Relaxed structures: C10H24P2O4

Hydrostatic pressure was applied to C10H24P2O4. The atoms and the lattice relaxed at each pressure.

C10H24P2O4 (C2/m), relaxed in r2SCAN+D3(BJ) (doubtful):
{"group": "C2/m", "cell": {"a": 12.235, "b": 8.569, "c": 8.057, "beta": 118.57}, "sites": [["C", "4g", 0, 0.0923, 0], ["C", "4i", 0.1404, 0.5, 0.3525], ["C", "4i", 0.2492, 0.5, 0.3089], ["C", "8j", 0.1714, 0.1471, 0.615], ["H", "4i", 0.1778, 0.5, 0.5057], ["H", "4i", 0.2119, 0, 0.9825], ["H", "8j", 0.0829, 0.3959, 0.2962], ["H", "8j", 0.0989, 0.1514, 0.657], ["H", "8j", 0.1139, 0.3609, 0.9784], ["H", "8j", 0.1273, 0.1464, 0.4608], ["H", "8j", 0.2287, 0.2518, 0.667], ["O", "8j", 0.054, 0.1582, 0.9201], ["P", "4i", 0.1859, 0.5, 0.0527]]}

C10H24P2O4 (C2/m), relaxed in r2SCAN+D4:
{"group": "C2/m", "cell": {"a": 12.241, "b": 8.57, "c": 8.137, "beta": 118.47}, "sites": [["C", "4g", 0, 0.0923, 0], ["C", "4i", 0.1398, 0.5, 0.3506], ["C", "4i", 0.2489, 0.5, 0.3082], ["C", "8j", 0.1719, 0.147, 0.6163], ["H", "4i", 0.1766, 0.5, 0.5021], ["H", "4i", 0.2109, 0, 0.9792], ["H", "8j", 0.0824, 0.3959, 0.2948], ["H", "8j", 0.0993, 0.1515, 0.6573], ["H", "8j", 0.1146, 0.361, 0.9809], ["H", "8j", 0.1283, 0.1463, 0.4638], ["H", "8j", 0.229, 0.2518, 0.6677], ["O", "8j", 0.0543, 0.1582, 0.9213], ["P", "4i", 0.1865, 0.5, 0.0549]]}

C10H24P2O4 (C2/m), at 2 GPa, relaxed in r2SCAN+D3(BJ) (doubtful):
{"group": "C2/m", "cell": {"a": 11.032, "b": 8.307, "c": 7.943, "beta": 116.95}, "sites": [["C", "4g", 0, 0.0944, 0], ["C", "4i", 0.1201, 0.5, 0.3711], ["C", "4i", 0.2355, 0.5, 0.3146], ["C", "8j", 0.1774, 0.1511, 0.6152], ["H", "4i", 0.1658, 0.5, 0.5251], ["H", "4i", 0.2119, 0, 0.9686], ["H", "8j", 0.0576, 0.3923, 0.3211], ["H", "8j", 0.0974, 0.3563, 0.974], ["H", "8j", 0.0984, 0.1529, 0.6612], ["H", "8j", 0.1294, 0.1514, 0.4613], ["H", "8j", 0.2397, 0.259, 0.6665], ["O", "8j", 0.022, 0.1631, 0.8759], ["P", "4i", 0.1719, 0.5, 0.0595]]}

C10H24P2O4 (C2/m), at 2 GPa, relaxed in rVV10:
{"group": "C2/m", "cell": {"a": 11.427, "b": 8.391, "c": 7.823, "beta": 117.56}, "sites": [["C", "4g", 0, 0.094, 0], ["C", "4i", 0.1278, 0.5, 0.37], ["C", "4i", 0.2415, 0.5, 0.3161], ["C", "8j", 0.1736, 0.1508, 0.6105], ["H", "4i", 0.171, 0.5, 0.5281], ["H", "4i", 0.2118, 0, 0.9789], ["H", "8j", 0.0667, 0.3928, 0.3167], ["H", "8j", 0.0968, 0.1534, 0.6567], ["H", "8j", 0.1025, 0.3559, 0.9695], ["H", "8j", 0.1262, 0.1514, 0.4522], ["H", "8j", 0.2346, 0.2584, 0.6637], ["O", "8j", 0.0318, 0.1627, 0.8831], ["P", "4i", 0.1764, 0.5, 0.0527]]}

C10H24P2O4 (C2/m), at 2 GPa, relaxed in r2SCAN+D4:
{"group": "C2/m", "cell": {"a": 11.067, "b": 8.309, "c": 7.972, "beta": 116.98}, "sites": [["C", "4g", 0, 0.0944, 0], ["C", "4i", 0.1206, 0.5, 0.3699], ["C", "4i", 0.2358, 0.5, 0.3141], ["C", "8j", 0.1773, 0.1512, 0.6157], ["H", "4i", 0.1661, 0.5, 0.5233], ["H", "4i", 0.212, 0, 0.9687], ["H", "8j", 0.0584, 0.3924, 0.3199], ["H", "8j", 0.0977, 0.3564, 0.9747], ["H", "8j", 0.0985, 0.1531, 0.6615], ["H", "8j", 0.1295, 0.1514, 0.4624], ["H", "8j", 0.2395, 0.2589, 0.6669], ["O", "8j", 0.0223, 0.1631, 0.8768], ["P", "4i", 0.1723, 0.5, 0.0598]]}
